Relaxed structures: La5NO2S4

In La5NO2S4, one N atom in 4 was replaced by Si, Ge or As. All runs used one cell of 48 atoms, in which the atoms and the lattice relaxed.

La5NO2S4 (P-1), relaxed in HSE06:
{"group": "P-1", "cell": {"a": 4.081, "b": 8.13, "c": 16.75, "alpha": 100.58, "beta": 90.0, "gamma": 104.53}, "sites": [["La", "2i", 0.0163, 0.0326, 0.1672], ["La", "2i", 0.0774, 0.1547, 0.5931], ["La", "2i", 0.2662, 0.5322, 0.2064], ["La", "2i", 0.359, 0.718, 0.5854], ["La", "2i", 0.3758, 0.7518, 0.9754], ["N", "2i", 0.073, 0.146, 0.4506], ["O", "2i", 0.1377, 0.2754, 0.0964], ["O", "2i", 0.4965, 0.9928, 0.0855], ["S", "2i", 0.1789, 0.3578, 0.9003], ["S", "2i", 0.2872, 0.5745, 0.4055], ["S", "2i", 0.343, 0.6863, 0.7563], ["S", "2i", 0.4524, 0.9047, 0.2833]]}

La5NO2S4 (P-1), relaxed in PBEsol:
{"group": "P-1", "cell": {"a": 4.06, "b": 8.039, "c": 16.513, "alpha": 100.86, "beta": 90.0, "gamma": 104.63}, "sites": [["La", "2i", 0.0175, 0.0348, 0.1683], ["La", "2i", 0.0782, 0.1565, 0.5942], ["La", "2i", 0.2682, 0.5362, 0.2077], ["La", "2i", 0.3589, 0.7176, 0.5862], ["La", "2i", 0.3746, 0.7494, 0.9755], ["N", "2i", 0.0736, 0.1472, 0.4508], ["O", "2i", 0.1395, 0.2789, 0.0969], ["O", "2i", 0.4973, 0.9944, 0.0863], ["S", "2i", 0.1775, 0.3549, 0.8998], ["S", "2i", 0.2865, 0.573, 0.4046], ["S", "2i", 0.3418, 0.6841, 0.7571], ["S", "2i", 0.4561, 0.9121, 0.285]]}

La5NO2S4 (P-1), relaxed in r2SCAN:
{"group": "P-1", "cell": {"a": 4.097, "b": 8.153, "c": 16.792, "alpha": 100.68, "beta": 90.0, "gamma": 104.55}, "sites": [["La", "2i", 0.0166, 0.0331, 0.1673], ["La", "2i", 0.0778, 0.1555, 0.5933], ["La", "2i", 0.2667, 0.5334, 0.2064], ["La", "2i", 0.3592, 0.7182, 0.5859], ["La", "2i", 0.3755, 0.7511, 0.9755], ["N", "2i", 0.0728, 0.1457, 0.4505], ["O", "2i", 0.138, 0.276, 0.0964], ["O", "2i", 0.4967, 0.9933, 0.0857], ["S", "2i", 0.1785, 0.357, 0.9005], ["S", "2i", 0.2869, 0.5738, 0.4057], ["S", "2i", 0.3423, 0.6849, 0.7567], ["S", "2i", 0.4531, 0.9061, 0.2835]]}

La5NO2S4 (started in P-1), relaxed in HISS:
{"group": "C2/m", "cell": {"a": 15.747, "b": 4.077, "c": 16.746, "beta": 100.88}, "sites": [["La", "4i", 0.016, 0, 0.1672], ["La", "4i", 0.0772, 0, 0.593], ["La", "4i", 0.1242, 0.5, 0.0244], ["La", "4i", 0.141, 0.5, 0.4145], ["La", "4i", 0.2343, 0.5, 0.7937], ["N", "4i", 0.0728, 0, 0.4505], ["O", "4i", 0.0037, 0.5, 0.9145], ["O", "4i", 0.1378, 0, 0.0964], ["S", "4i", 0.0483, 0.5, 0.717], ["S", "4i", 0.1565, 0.5, 0.2437], ["S", "4i", 0.179, 0, 0.9005], ["S", "4i", 0.2128, 0.5, 0.5947]]}

Si substituting for N in La5NO2S4 (P-1), 1 in 4, spin-polarized, relaxed in HSE06:
48
Lattice="-7.946 2.0796 -0.0342 -0.0037 8.3038 -0.0009 -4.7462 -2.0719 -16.4093" pbc="T T T"
La -10.857 2.071 -16.02
La -10.853 6.251 -16.016
O -5.114 -0.002 -15.002
O -5.109 4.166 -14.995
S -7.95 2.065 -14.872
O -10.88 4.163 -14.934
O -10.879 0.007 -14.831
S -7.934 6.256 -14.824
La -5.074 2.081 -13.703
La -5.062 6.233 -13.574
La -9.112 4.146 -13.187
La -9.173 0.028 -13.092
S -10.978 2.143 -12.502
S -10.925 6.177 -12.458
S -6.534 0.059 -11.861
S -6.533 4.105 -11.868
La -7.566 6.292 -9.816
La -7.151 2.065 -9.746
S -9.281 4.081 -9.688
S -9.437 8.39 -9.736
La -3.591 0.239 -9.645
La -3.579 3.85 -9.606
Si -4.958 6.191 -9.316
N -4.91 2.062 -9.035
N -7.594 2.077 -7.386
N -7.696 6.252 -7.385
La -8.788 4.131 -6.759
La -8.857 8.343 -6.81
La -5.382 2.071 -6.657
S -3.257 -0.009 -6.617
S -3.272 4.157 -6.607
La -5.531 6.239 -6.512
S -6.307 4.13 -4.65
S -6.293 8.336 -4.632
S -1.717 2.077 -3.954
S -1.72 6.232 -3.97
La -3.546 4.154 -3.377
La -3.554 8.306 -3.373
La -7.681 2.079 -2.746
La -7.685 6.235 -2.731
S -4.796 2.08 -1.66
S -4.791 6.229 -1.679
O -1.861 4.157 -1.576
O -1.872 8.303 -1.577
O -7.631 4.155 -1.432
O -7.635 8.312 -1.427
La -1.899 2.071 -0.409
La -1.898 6.237 -0.412

Si substituting for N in La5NO2S4 (P-1), 1 in 4, spin-polarized, relaxed in PBEsol:
48
Lattice="-7.8077 2.0721 0.0294 -0.0016 8.2818 -0.0007 -4.5344 -2.068 -16.0879" pbc="T T T"
La -10.488 2.064 -15.649
La -10.483 6.229 -15.644
O -4.866 -0.004 -14.679
O -4.862 4.153 -14.672
O -10.503 4.148 -14.571
O -10.505 0.004 -14.482
S -7.624 2.06 -14.517
S -7.607 6.233 -14.474
La -4.817 2.074 -13.408
La -4.801 6.214 -13.283
La -8.818 0.022 -12.76
La -8.761 4.134 -12.829
S -10.604 2.127 -12.235
S -10.561 6.167 -12.202
S -6.175 0.049 -11.512
S -6.167 4.095 -11.505
La -7.383 6.273 -9.596
La -3.537 0.26 -9.535
La -7.041 2.048 -9.533
La -3.537 3.823 -9.516
S -9.089 4.081 -9.511
S -9.258 8.352 -9.546
Si -4.773 6.18 -9.054
N -4.83 2.052 -8.823
N -7.479 2.07 -7.198
N -7.535 6.233 -7.209
La -8.643 4.121 -6.585
La -8.702 8.314 -6.625
S -3.184 -0.008 -6.497
La -5.258 2.067 -6.486
S -3.19 4.147 -6.496
La -5.386 6.22 -6.315
S -6.229 4.113 -4.534
S -6.226 8.317 -4.524
S -1.7 2.072 -3.869
S -1.709 6.214 -3.883
La -3.501 4.14 -3.31
La -3.507 8.287 -3.308
La -7.542 2.072 -2.655
La -7.545 6.217 -2.642
S -4.715 2.073 -1.59
S -4.712 6.213 -1.61
O -1.839 4.145 -1.534
O -1.847 8.281 -1.537
O -7.488 4.144 -1.356
O -7.491 8.286 -1.352
La -1.866 2.066 -0.386
La -1.866 6.221 -0.388

Si substituting for N in La5NO2S4 (P-1), 1 in 4, spin-polarized, relaxed in r2SCAN:
48
Lattice="-7.9511 2.0859 -0.0088 -0.0012 8.3386 -0.0006 -4.6979 -2.0826 -16.4369" pbc="T T T"
La -10.791 2.077 -16.03
La -10.787 6.271 -16.024
O -5.052 -0.007 -15.022
O -5.047 4.183 -15.015
S -7.879 2.072 -14.879
O -10.816 4.176 -14.937
O -10.816 0.003 -14.839
S -7.863 6.276 -14.834
La -5.009 2.087 -13.724
La -4.997 6.258 -13.607
La -9.04 4.161 -13.18
La -9.101 0.023 -13.093
S -10.907 2.146 -12.516
S -10.857 6.203 -12.477
S -6.449 0.051 -11.847
S -6.443 4.121 -11.848
La -7.162 2.068 -9.75
La -7.55 6.312 -9.811
La -3.601 0.243 -9.699
La -3.602 3.868 -9.67
S -9.283 4.103 -9.697
S -9.427 8.417 -9.745
Si -4.939 6.224 -9.27
N -4.919 2.069 -9.049
N -7.597 2.084 -7.381
N -7.693 6.274 -7.366
La -8.862 8.372 -6.797
La -5.372 2.079 -6.661
La -8.799 4.147 -6.749
S -3.249 -0.008 -6.637
S -3.262 4.173 -6.634
La -5.521 6.263 -6.482
S -6.312 4.138 -4.635
S -6.301 8.377 -4.62
S -1.726 2.085 -3.955
S -1.731 6.256 -3.971
La -3.552 4.168 -3.375
La -3.558 8.342 -3.371
La -7.68 2.085 -2.73
La -7.684 6.259 -2.714
S -4.792 6.254 -1.66
S -4.796 2.087 -1.639
O -1.858 4.173 -1.571
O -1.868 8.337 -1.573
O -7.63 4.171 -1.412
O -7.633 8.342 -1.407
La -1.896 2.079 -0.404
La -1.895 6.263 -0.407

Si substituting for N in La5NO2S4 (P-1), 1 in 4, spin-polarized, relaxed in HISS:
48
Lattice="-7.9578 2.0763 -0.0455 -0.0035 8.2914 -0.0008 -4.7767 -2.0691 -16.4228" pbc="T T T"
La -10.9 2.067 -16.05
La -10.895 6.242 -16.045
O -5.149 -0.003 -15.018
O -10.923 4.157 -14.957
O -5.145 4.161 -15.011
O -10.922 0.007 -14.854
S -7.993 2.06 -14.897
S -7.979 6.247 -14.849
La -5.111 2.077 -13.718
La -5.1 6.224 -13.592
La -9.161 4.139 -13.215
La -9.222 0.028 -13.114
S -11.029 2.142 -12.516
S -10.975 6.165 -12.472
S -6.587 0.058 -11.892
S -6.586 4.1 -11.899
La -7.158 2.062 -9.761
La -7.581 6.28 -9.83
S -9.298 4.072 -9.7
S -9.452 8.378 -9.749
La -3.593 0.236 -9.642
La -3.581 3.846 -9.601
Si -4.978 6.182 -9.338
N -4.917 2.06 -9.05
N -7.602 2.074 -7.398
N -7.711 6.242 -7.394
La -8.803 4.124 -6.769
La -8.873 8.33 -6.821
La -5.398 2.067 -6.668
S -3.264 -0.008 -6.614
S -3.28 4.151 -6.605
La -5.551 6.23 -6.527
S -6.31 4.124 -4.656
S -6.295 8.323 -4.637
S -1.715 2.073 -3.956
S -1.717 6.222 -3.972
La -3.549 4.147 -3.38
La -3.556 8.293 -3.377
La -7.693 2.076 -2.757
La -7.697 6.226 -2.742
S -4.806 2.077 -1.665
S -4.801 6.22 -1.684
O -1.869 4.151 -1.581
O -1.881 8.29 -1.581
O -7.645 4.148 -1.444
O -7.649 8.3 -1.439
La -1.907 2.067 -0.409
La -1.906 6.228 -0.411

Ge substituting for N in La5NO2S4 (P-1), 1 in 4, spin-polarized, relaxed in HSE06:
48
Lattice="-7.9623 2.0834 -0.0436 -0.0072 8.3051 -0.0006 -4.7746 -2.0705 -16.4109" pbc="T T T"
La -10.908 2.076 -16.031
La -10.905 6.258 -16.026
O -5.15 0 -15.006
O -5.145 4.169 -14.998
S -7.997 2.067 -14.886
O -10.934 4.169 -14.948
O -10.93 0.011 -14.839
S -7.982 6.263 -14.834
La -5.113 2.084 -13.706
La -5.102 6.236 -13.57
La -9.161 4.15 -13.205
La -9.222 0.034 -13.104
S -11.03 2.15 -12.508
S -10.972 6.179 -12.455
S -6.586 0.067 -11.88
S -6.592 4.105 -11.896
La -7.152 2.071 -9.751
La -7.61 6.303 -9.831
S -9.293 4.073 -9.683
S -9.461 8.407 -9.733
La -3.584 0.24 -9.631
La -3.558 3.839 -9.578
Ge -4.978 6.18 -9.37
N -4.91 2.063 -9.031
N -7.603 2.081 -7.387
N -7.718 6.26 -7.394
La -8.798 4.132 -6.761
La -8.874 8.351 -6.811
La -5.394 2.073 -6.653
S -3.265 -0.01 -6.612
S -3.282 4.161 -6.596
La -5.553 6.244 -6.527
S -6.323 4.139 -4.66
S -6.309 8.335 -4.64
S -1.723 2.078 -3.952
S -1.724 6.236 -3.967
La -3.554 4.157 -3.379
La -3.564 8.308 -3.375
La -7.701 2.084 -2.754
La -7.706 6.24 -2.739
S -4.811 2.083 -1.67
S -4.806 6.232 -1.686
O -1.868 4.159 -1.579
O -1.882 8.305 -1.578
O -7.652 4.159 -1.443
O -7.657 8.319 -1.437
La -1.907 2.072 -0.41
La -1.907 6.239 -0.413

Ge substituting for N in La5NO2S4 (P-1), 1 in 4, spin-polarized, relaxed in PBEsol:
48
Lattice="-7.8146 2.0751 0.0301 -0.0031 8.2874 -0.0009 -4.537 -2.0678 -16.0843" pbc="T T T"
La -10.497 2.069 -15.645
La -10.493 6.236 -15.64
O -4.869 -0.003 -14.676
O -4.865 4.158 -14.669
O -10.513 4.155 -14.57
O -10.514 0.007 -14.478
S -7.63 2.064 -14.517
S -7.613 6.24 -14.472
La -4.821 2.077 -13.407
La -4.805 6.22 -13.279
La -8.825 0.026 -12.76
La -8.767 4.139 -12.831
S -10.611 2.132 -12.235
S -10.565 6.173 -12.197
S -6.183 0.054 -11.513
S -6.175 4.097 -11.508
La -7.41 6.285 -9.592
La -3.533 0.267 -9.536
La -7.041 2.052 -9.528
La -3.529 3.811 -9.512
S -9.089 4.08 -9.503
S -9.264 8.368 -9.542
Ge -4.776 6.178 -9.069
N -4.832 2.052 -8.817
N -7.484 2.074 -7.191
N -7.549 6.242 -7.205
La -8.651 4.124 -6.579
La -8.713 8.325 -6.619
S -3.189 -0.008 -6.492
La -5.263 2.069 -6.481
S -3.196 4.15 -6.489
La -5.401 6.226 -6.31
S -6.236 4.119 -4.532
S -6.233 8.323 -4.521
S -1.702 2.073 -3.865
S -1.712 6.22 -3.878
La -3.503 4.143 -3.309
La -3.51 8.293 -3.307
La -7.548 2.076 -2.653
La -7.552 6.223 -2.639
S -4.719 2.075 -1.591
S -4.716 6.218 -1.61
O -1.839 4.149 -1.534
O -1.848 8.287 -1.536
O -7.494 4.149 -1.356
O -7.498 8.294 -1.351
La -1.867 2.067 -0.387
La -1.867 6.225 -0.389

Ge substituting for N in La5NO2S4 (P-1), 1 in 4, spin-polarized, relaxed in r2SCAN:
48
Lattice="-7.9607 2.0882 -0.013 -0.0026 8.3416 -0.0005 -4.7124 -2.0824 -16.4381" pbc="T T T"
La -10.819 2.08 -16.035
La -10.814 6.277 -16.03
O -5.07 -0.006 -15.025
O -5.065 4.186 -15.017
S -7.903 2.074 -14.887
O -10.845 4.18 -14.944
O -10.843 0.005 -14.844
S -7.888 6.281 -14.841
La -5.029 2.089 -13.726
La -5.017 6.26 -13.606
La -9.064 4.163 -13.19
La -9.127 0.026 -13.101
S -10.934 2.15 -12.52
S -10.881 6.205 -12.476
S -6.476 0.055 -11.858
S -6.473 4.121 -11.863
La -7.162 2.071 -9.753
La -7.579 6.32 -9.819
La -3.594 0.246 -9.693
La -3.59 3.86 -9.659
S -9.288 4.1 -9.693
S -9.439 8.43 -9.743
Ge -4.95 6.22 -9.293
N -4.918 2.069 -9.048
N -7.602 2.087 -7.381
N -7.708 6.281 -7.368
La -8.873 8.38 -6.796
La -5.379 2.08 -6.66
La -8.806 4.149 -6.749
S -3.254 -0.009 -6.633
S -3.267 4.175 -6.627
La -5.537 6.267 -6.484
S -6.321 4.143 -4.639
S -6.311 8.38 -4.623
S -1.729 2.086 -3.953
S -1.733 6.26 -3.968
La -3.556 4.171 -3.376
La -3.563 8.345 -3.372
La -7.691 2.088 -2.733
La -7.696 6.263 -2.717
S -4.8 6.257 -1.664
S -4.804 2.089 -1.643
O -1.861 4.176 -1.573
O -1.872 8.341 -1.573
O -7.642 4.174 -1.416
O -7.645 8.348 -1.411
La -1.901 2.08 -0.405
La -1.899 6.266 -0.408

Ge substituting for N in La5NO2S4 (P-1), 1 in 4, spin-polarized, relaxed in HISS:
48
Lattice="-7.9702 2.0791 -0.0536 -0.006 8.2926 -0.0006 -4.8003 -2.0681 -16.4264" pbc="T T T"
La -10.941 2.071 -16.061
La -10.937 6.248 -16.056
O -5.178 -0.002 -15.023
O -10.966 4.161 -14.971
O -5.174 4.163 -15.016
O -10.964 0.01 -14.864
S -8.032 2.062 -14.912
S -8.018 6.252 -14.861
La -5.143 2.08 -13.723
La -5.133 6.226 -13.591
La -9.201 4.142 -13.232
La -9.263 0.033 -13.127
S -11.071 2.147 -12.523
S -11.011 6.167 -12.472
S -6.63 0.064 -11.911
S -6.633 4.101 -11.923
La -7.159 2.067 -9.766
La -7.617 6.289 -9.846
S -9.307 4.066 -9.697
S -9.471 8.391 -9.748
La -3.586 0.237 -9.632
La -3.565 3.838 -9.58
Ge -4.995 6.174 -9.381
N -4.916 2.061 -9.048
N -7.609 2.077 -7.401
N -7.728 6.249 -7.402
La -8.811 4.125 -6.772
La -8.886 8.336 -6.824
La -5.407 2.069 -6.666
S -3.271 -0.008 -6.61
S -3.287 4.154 -6.596
La -5.568 6.234 -6.538
S -6.323 4.131 -4.664
S -6.308 8.323 -4.644
S -1.72 2.074 -3.955
S -1.721 6.225 -3.971
La -3.556 4.15 -3.383
La -3.564 8.295 -3.379
La -7.709 2.079 -2.764
La -7.713 6.23 -2.749
S -4.817 2.079 -1.674
S -4.813 6.222 -1.69
O -1.874 4.153 -1.583
O -1.888 8.292 -1.583
O -7.662 4.151 -1.453
O -7.666 8.305 -1.447
La -1.913 2.068 -0.411
La -1.913 6.23 -0.413

As substituting for N in La5NO2S4 (P-1), 1 in 4, relaxed in HSE06:
48
Lattice="-7.988 2.0712 -0.0605 -0.0036 8.2711 -0.0012 -4.8255 -2.0634 -16.4572" pbc="T T T"
La -10.981 2.063 -16.105
La -10.975 6.227 -16.102
O -5.204 -0.006 -15.064
O -5.196 4.154 -15.053
O -11.008 4.148 -14.999
O -11.004 0.006 -14.911
S -8.067 2.057 -14.944
S -8.058 6.231 -14.899
La -5.169 2.072 -13.749
La -5.161 6.21 -13.653
La -9.249 4.128 -13.258
La -9.291 0.032 -13.162
S -11.118 2.124 -12.546
S -11.05 6.164 -12.477
S -6.647 0.054 -11.95
S -6.669 4.093 -11.967
La -7.66 6.255 -9.879
La -7.166 2.065 -9.787
S -9.445 8.405 -9.769
S -9.34 4.034 -9.713
La -3.587 0.205 -9.63
La -3.556 3.862 -9.558
As -5.018 6.153 -9.347
N -4.928 2.06 -9.038
N -7.631 2.075 -7.414
N -7.763 6.227 -7.432
La -8.842 4.11 -6.785
La -8.909 8.316 -6.848
La -5.42 2.062 -6.673
S -3.284 -0.005 -6.602
S -3.303 4.136 -6.585
La -5.578 6.213 -6.573
S -6.345 4.13 -4.683
S -6.328 8.286 -4.666
S -1.721 2.068 -3.956
S -1.72 6.208 -3.98
La -3.566 4.14 -3.4
La -3.573 8.271 -3.4
La -7.731 2.07 -2.782
La -7.733 6.211 -2.769
S -4.829 2.072 -1.693
S -4.823 6.205 -1.702
O -1.879 4.142 -1.59
O -1.889 8.269 -1.59
O -7.679 4.137 -1.465
O -7.683 8.281 -1.46
La -1.919 2.063 -0.424
La -1.916 6.212 -0.423

As substituting for N in La5NO2S4 (P-1), 1 in 4, relaxed in PBEsol:
48
Lattice="-7.864 2.0672 -0.005 -0.0048 8.2501 -0.0011 -4.6382 -2.0575 -16.1317" pbc="T T T"
La -10.656 2.06 -15.729
La -10.649 6.211 -15.729
O -4.988 -0.01 -14.738
O -4.978 4.147 -14.727
O -10.671 0.006 -14.557
S -7.78 2.056 -14.592
O -10.678 4.14 -14.64
S -7.769 6.214 -14.542
La -4.948 2.069 -13.448
La -4.935 6.191 -13.349
La -8.944 4.118 -12.905
La -8.979 0.034 -12.827
S -10.797 2.114 -12.292
S -10.735 6.156 -12.219
S -6.329 0.061 -11.613
S -6.358 4.072 -11.635
La -7.512 6.244 -9.661
La -7.058 2.057 -9.579
S -9.287 8.385 -9.597
La -3.547 0.219 -9.512
S -9.173 4.023 -9.546
La -3.501 3.843 -9.436
As -4.879 6.141 -9.118
N -4.84 2.056 -8.829
N -7.631 6.211 -7.273
N -7.526 2.071 -7.229
La -8.775 8.296 -6.668
La -8.713 4.099 -6.613
S -3.213 -0.003 -6.48
La -5.307 2.059 -6.501
S -3.225 4.126 -6.463
La -5.451 6.197 -6.391
S -6.275 4.118 -4.572
S -6.27 8.269 -4.561
S -1.704 2.064 -3.867
S -1.708 6.193 -3.889
La -3.523 4.129 -3.331
La -3.532 8.252 -3.332
La -7.603 2.067 -2.694
La -7.606 6.196 -2.681
S -4.756 2.066 -1.626
S -4.751 6.191 -1.635
O -1.87 8.248 -1.551
O -1.859 4.132 -1.549
O -7.55 4.129 -1.395
O -7.555 8.261 -1.391
La -1.889 2.058 -0.399
La -1.889 6.197 -0.398

As substituting for N in La5NO2S4 (P-1), 1 in 4, relaxed in r2SCAN:
48
Lattice="-8.002 2.0788 -0.0442 -0.0027 8.3048 -0.0013 -4.8006 -2.0721 -16.4794" pbc="T T T"
La -10.955 2.071 -16.116
La -10.948 6.25 -16.112
O -5.17 -0.008 -15.079
O -5.162 4.172 -15.068
S -8.035 2.066 -14.954
O -10.983 4.164 -15.004
O -10.979 0.005 -14.918
S -8.024 6.254 -14.908
La -5.138 2.08 -13.765
La -5.128 6.233 -13.671
La -9.22 4.143 -13.259
La -9.26 0.031 -13.168
S -11.094 2.13 -12.559
S -11.025 6.19 -12.49
S -6.627 4.103 -11.966
S -6.606 0.056 -11.949
La -7.662 6.278 -9.885
La -7.179 2.072 -9.795
S -9.456 8.436 -9.778
La -3.595 0.205 -9.663
S -9.354 4.051 -9.723
La -3.567 3.881 -9.594
As -5.016 6.185 -9.337
N -4.935 2.069 -9.049
N -7.641 2.082 -7.412
N -7.766 6.25 -7.431
La -8.856 4.128 -6.777
La -8.92 8.348 -6.837
La -5.419 2.071 -6.674
S -3.278 -0.003 -6.616
S -3.295 4.152 -6.601
La -5.574 6.237 -6.563
S -6.357 4.144 -4.676
S -6.343 8.322 -4.661
S -1.731 2.076 -3.955
S -1.731 6.233 -3.978
La -3.576 4.156 -3.399
La -3.582 8.305 -3.399
La -7.74 2.078 -2.77
La -7.743 6.235 -2.758
S -4.836 2.079 -1.679
S -4.831 6.23 -1.689
O -1.879 4.158 -1.586
O -1.89 8.302 -1.588
O -7.69 4.153 -1.454
O -7.693 8.313 -1.449
La -1.921 2.072 -0.419
La -1.919 6.237 -0.418

As substituting for N in La5NO2S4 (P-1), 1 in 4, relaxed in HISS:
48
Lattice="-7.9937 2.0688 -0.0672 -0.0036 8.2615 -0.0011 -4.8428 -2.0612 -16.4628" pbc="T T T"
La -11.004 2.06 -16.119
La -10.997 6.22 -16.117
O -5.223 -0.006 -15.071
O -5.215 4.149 -15.06
S -8.092 2.054 -14.957
O -11.031 4.143 -15.009
O -11.026 0.006 -14.92
S -8.082 6.223 -14.912
La -5.19 2.069 -13.756
La -5.182 6.203 -13.66
La -9.275 4.122 -13.273
La -9.318 0.032 -13.173
S -11.146 2.124 -12.553
S -11.078 6.154 -12.485
S -6.676 0.053 -11.966
S -6.699 4.09 -11.982
La -7.668 6.246 -9.885
La -7.171 2.064 -9.796
S -9.453 8.394 -9.778
S -9.352 4.029 -9.721
La -3.592 0.202 -9.631
La -3.563 3.859 -9.559
As -5.029 6.148 -9.359
N -4.934 2.058 -9.046
N -7.634 2.073 -7.422
N -7.77 6.22 -7.436
La -8.917 8.306 -6.853
La -8.848 4.105 -6.79
La -5.43 2.059 -6.681
S -3.29 -0.004 -6.6
S -3.308 4.131 -6.583
La -5.59 6.206 -6.583
S -6.344 4.125 -4.683
S -6.326 8.277 -4.665
S -1.72 2.065 -3.958
S -1.718 6.2 -3.981
La -3.568 4.135 -3.401
La -3.575 8.261 -3.4
La -7.736 2.068 -2.787
La -7.738 6.204 -2.774
S -4.833 2.07 -1.694
S -4.827 6.198 -1.702
O -1.884 4.137 -1.592
O -1.894 8.259 -1.592
O -7.685 4.132 -1.47
O -7.689 8.271 -1.465
La -1.923 2.061 -0.424
La -1.92 6.204 -0.422
